Relaxed structures: PbCdSeTe

A uniaxial stress strained PbCdSeTe along [0001]. Positive strain is tensile. Indices refer to the conventional cell of the ordered crystal (R3m). The atoms and the rest of the lattice relaxed, so that the only stress is the imposed one.

PbCdSeTe (R3m), relaxed in AM05 (VASP):
{"group": "R3m", "cell": {"a": 4.295, "c": 20.929}, "sites": [["Cd", "3a", 0, 0, 0.2442], ["Pb", "3a", 0, 0, 0.755], ["Se", "3a", 0, 0, 0.5083], ["Te", "3a", 0, 0, 0.9925]]}

PbCdSeTe (R3m), relaxed in revTPSS (VASP):
{"group": "R3m", "cell": {"a": 4.314, "c": 20.991}, "sites": [["Cd", "3a", 0, 0, 0.2444], ["Pb", "3a", 0, 0, 0.7553], ["Se", "3a", 0, 0, 0.508], ["Te", "3a", 0, 0, 0.9923]]}

PbCdSeTe (R3m), -1.6% uniaxial strain along [0001], relaxed in r2SCAN (our DFT code):
{"group": "R3m", "cell": {"a": 4.351, "c": 20.87}, "sites": [["Cd", "3a", 0, 0, 0.2444], ["Pb", "3a", 0, 0, 0.7551], ["Se", "3a", 0, 0, 0.508], ["Te", "3a", 0, 0, 0.9926]]}

PbCdSeTe (R3m), -1.6% uniaxial strain along [0001], relaxed in PBEsol (our DFT code):
{"group": "R3m", "cell": {"a": 4.306, "c": 20.519}, "sites": [["Cd", "3a", 0, 0, 0.2443], ["Pb", "3a", 0, 0, 0.7553], ["Se", "3a", 0, 0, 0.5082], ["Te", "3a", 0, 0, 0.9922]]}

PbCdSeTe (R3m), -1.6% uniaxial strain along [0001], relaxed in AM05 (VASP):
{"group": "R3m", "cell": {"a": 4.319, "c": 20.598}, "sites": [["Cd", "3a", 0, 0, 0.7555], ["Pb", "3a", 0, 0, 0.2447], ["Se", "3a", 0, 0, 0.492], ["Te", "3a", 0, 0, 0.0078]]}

PbCdSeTe (R3m), -1.6% uniaxial strain along [0001], relaxed in revTPSS (VASP):
{"group": "R3m", "cell": {"a": 4.339, "c": 20.659}, "sites": [["Cd", "3a", 0, 0, 0.7555], ["Pb", "3a", 0, 0, 0.2444], ["Se", "3a", 0, 0, 0.4923], ["Te", "3a", 0, 0, 0.0078]]}

PbCdSeTe (R3m), -1.6% uniaxial strain along [0001], relaxed in LDA (CP2K):
{"group": "R3m", "cell": {"a": 4.271, "c": 20.249}, "sites": [["Cd", "3a", 0, 0, 0.7561], ["Pb", "3a", 0, 0, 0.2447], ["Se", "3a", 0, 0, 0.4926], ["Te", "3a", 0, 0, 0.0066]]}

PbCdSeTe (R3m), -0.8% uniaxial strain along [0001], relaxed in r2SCAN (our DFT code):
{"group": "R3m", "cell": {"a": 4.339, "c": 21.04}, "sites": [["Cd", "3a", 0, 0, 0.7558], ["Pb", "3a", 0, 0, 0.2451], ["Se", "3a", 0, 0, 0.4918], ["Te", "3a", 0, 0, 0.0073]]}

PbCdSeTe (R3m), -0.8% uniaxial strain along [0001], relaxed in PBEsol (our DFT code):
{"group": "R3m", "cell": {"a": 4.293, "c": 20.686}, "sites": [["Cd", "3a", 0, 0, 0.7558], ["Pb", "3a", 0, 0, 0.2448], ["Se", "3a", 0, 0, 0.4916], ["Te", "3a", 0, 0, 0.0078]]}

PbCdSeTe (R3m), -0.8% uniaxial strain along [0001], relaxed in AM05 (VASP):
{"group": "R3m", "cell": {"a": 4.307, "c": 20.765}, "sites": [["Cd", "3a", 0, 0, 0.7556], ["Pb", "3a", 0, 0, 0.2448], ["Se", "3a", 0, 0, 0.4918], ["Te", "3a", 0, 0, 0.0077]]}

PbCdSeTe (R3m), -0.8% uniaxial strain along [0001], relaxed in revTPSS (VASP):
{"group": "R3m", "cell": {"a": 4.326, "c": 20.827}, "sites": [["Cd", "3a", 0, 0, 0.2444], ["Pb", "3a", 0, 0, 0.7555], ["Se", "3a", 0, 0, 0.5078], ["Te", "3a", 0, 0, 0.9923]]}

PbCdSeTe (R3m), -0.8% uniaxial strain along [0001], relaxed in LDA (CP2K):
{"group": "R3m", "cell": {"a": 4.259, "c": 20.413}, "sites": [["Cd", "3a", 0, 0, 0.7563], ["Pb", "3a", 0, 0, 0.2448], ["Se", "3a", 0, 0, 0.4924], ["Te", "3a", 0, 0, 0.0065]]}

PbCdSeTe (R3m), +0.8% uniaxial strain along [0001], relaxed in r2SCAN (our DFT code):
{"group": "R3m", "cell": {"a": 4.315, "c": 21.379}, "sites": [["Cd", "3a", 0, 0, 0.2436], ["Pb", "3a", 0, 0, 0.7544], ["Se", "3a", 0, 0, 0.5088], ["Te", "3a", 0, 0, 0.9932]]}

PbCdSeTe (R3m), +0.8% uniaxial strain along [0001], relaxed in PBEsol (our DFT code):
{"group": "R3m", "cell": {"a": 4.269, "c": 21.02}, "sites": [["Cd", "3a", 0, 0, 0.2439], ["Pb", "3a", 0, 0, 0.7549], ["Se", "3a", 0, 0, 0.5087], ["Te", "3a", 0, 0, 0.9925]]}

PbCdSeTe (R3m), +0.8% uniaxial strain along [0001], relaxed in AM05 (VASP):
{"group": "R3m", "cell": {"a": 4.283, "c": 21.1}, "sites": [["Cd", "3a", 0, 0, 0.756], ["Pb", "3a", 0, 0, 0.2452], ["Se", "3a", 0, 0, 0.4914], ["Te", "3a", 0, 0, 0.0074]]}

PbCdSeTe (R3m), +0.8% uniaxial strain along [0001], relaxed in revTPSS (VASP):
{"group": "R3m", "cell": {"a": 4.301, "c": 21.162}, "sites": [["Cd", "3a", 0, 0, 0.7558], ["Pb", "3a", 0, 0, 0.2448], ["Se", "3a", 0, 0, 0.4919], ["Te", "3a", 0, 0, 0.0076]]}

PbCdSeTe (R3m), +0.8% uniaxial strain along [0001], relaxed in LDA (CP2K):
{"group": "R3m", "cell": {"a": 4.236, "c": 20.743}, "sites": [["Cd", "3a", 0, 0, 0.7567], ["Pb", "3a", 0, 0, 0.2452], ["Se", "3a", 0, 0, 0.4919], ["Te", "3a", 0, 0, 0.0062]]}

PbCdSeTe (R3m), +1.6% uniaxial strain along [0001], relaxed in r2SCAN (our DFT code) (doubtful):
{"group": "R3m", "cell": {"a": 4.304, "c": 21.549}, "sites": [["Cd", "3a", 0, 0, 0.7572], ["Pb", "3a", 0, 0, 0.2461], ["Se", "3a", 0, 0, 0.4904], ["Te", "3a", 0, 0, 0.0063]]}

PbCdSeTe (R3m), +1.6% uniaxial strain along [0001], relaxed in PBEsol (our DFT code):
{"group": "R3m", "cell": {"a": 4.257, "c": 21.187}, "sites": [["Cd", "3a", 0, 0, 0.7562], ["Pb", "3a", 0, 0, 0.2453], ["Se", "3a", 0, 0, 0.4911], ["Te", "3a", 0, 0, 0.0074]]}

PbCdSeTe (R3m), +1.6% uniaxial strain along [0001], relaxed in AM05 (VASP):
{"group": "R3m", "cell": {"a": 4.272, "c": 21.268}, "sites": [["Cd", "3a", 0, 0, 0.7562], ["Pb", "3a", 0, 0, 0.2454], ["Se", "3a", 0, 0, 0.4912], ["Te", "3a", 0, 0, 0.0072]]}

PbCdSeTe (R3m), +1.6% uniaxial strain along [0001], relaxed in revTPSS (VASP):
{"group": "R3m", "cell": {"a": 4.289, "c": 21.33}, "sites": [["Cd", "3a", 0, 0, 0.2441], ["Pb", "3a", 0, 0, 0.755], ["Se", "3a", 0, 0, 0.5083], ["Te", "3a", 0, 0, 0.9926]]}

PbCdSeTe (R3m), +1.6% uniaxial strain along [0001], relaxed in LDA (CP2K):
{"group": "R3m", "cell": {"a": 4.224, "c": 20.907}, "sites": [["Cd", "3a", 0, 0, 0.7568], ["Pb", "3a", 0, 0, 0.2454], ["Se", "3a", 0, 0, 0.4917], ["Te", "3a", 0, 0, 0.0061]]}

PbCdSeTe (R3m), +1.6% uniaxial strain along [0001], other dimensions held, relaxed in r2SCAN (our DFT code) (doubtful):
{"group": "R3m", "cell": {"a": 4.327, "c": 21.549}, "sites": [["Cd", "3a", 0, 0, 0.7575], ["Pb", "3a", 0, 0, 0.2463], ["Se", "3a", 0, 0, 0.4902], ["Te", "3a", 0, 0, 0.0061]]}

PbCdSeTe (R3m), +1.6% uniaxial strain along [0001], other dimensions held, relaxed in PBEsol (our DFT code):
{"group": "R3m", "cell": {"a": 4.281, "c": 21.187}, "sites": [["Cd", "3a", 0, 0, 0.7562], ["Pb", "3a", 0, 0, 0.2453], ["Se", "3a", 0, 0, 0.4911], ["Te", "3a", 0, 0, 0.0075]]}

PbCdSeTe (R3m), +1.6% uniaxial strain along [0001], other dimensions held, relaxed in AM05 (VASP):
{"group": "R3m", "cell": {"a": 4.295, "c": 21.268}, "sites": [["Cd", "3a", 0, 0, 0.7561], ["Pb", "3a", 0, 0, 0.2454], ["Se", "3a", 0, 0, 0.4913], ["Te", "3a", 0, 0, 0.0072]]}

PbCdSeTe (R3m), +1.6% uniaxial strain along [0001], other dimensions held, relaxed in revTPSS (VASP):
{"group": "R3m", "cell": {"a": 4.314, "c": 21.33}, "sites": [["Cd", "3a", 0, 0, 0.2443], ["Pb", "3a", 0, 0, 0.7551], ["Se", "3a", 0, 0, 0.5082], ["Te", "3a", 0, 0, 0.9925]]}

PbCdSeTe (R3m), +1.6% uniaxial strain along [0001], other dimensions held, relaxed in LDA (CP2K):
{"group": "R3m", "cell": {"a": 4.247, "c": 20.907}, "sites": [["Cd", "3a", 0, 0, 0.7568], ["Pb", "3a", 0, 0, 0.2454], ["Se", "3a", 0, 0, 0.4917], ["Te", "3a", 0, 0, 0.0061]]}
